Relaxed structures: CdS

Hydrostatic pressure was applied to CdS. The atoms and the lattice relaxed at each pressure.

CdS (F-43m), at 1 GPa, relaxed in PBEsol (Quantum ESPRESSO):
{"group": "F-43m", "cell": {"a": 5.803}, "sites": [["Cd", "4a", 0, 0, 0], ["S", "4c", 0.25, 0.25, 0.25]]}

CdS (F-43m), at 1 GPa, relaxed in PBE (VASP):
{"group": "F-43m", "cell": {"a": 5.898}, "sites": [["Cd", "4a", 0, 0, 0], ["S", "4c", 0.25, 0.25, 0.25]]}

CdS (F-43m), at 1 GPa, relaxed in LDA (SIESTA):
{"group": "F-43m", "cell": {"a": 5.755}, "sites": [["Cd", "4a", 0, 0, 0], ["S", "4c", 0.25, 0.25, 0.25]]}

CdS (F-43m), at 2 GPa, relaxed in LDA (SIESTA):
{"group": "F-43m", "cell": {"a": 5.729}, "sites": [["Cd", "4a", 0, 0, 0], ["S", "4c", 0.25, 0.25, 0.25]]}

CdS (F-43m), at 4 GPa, relaxed in LDA (SIESTA):
{"group": "F-43m", "cell": {"a": 5.682}, "sites": [["Cd", "4a", 0, 0, 0], ["S", "4c", 0.25, 0.25, 0.25]]}
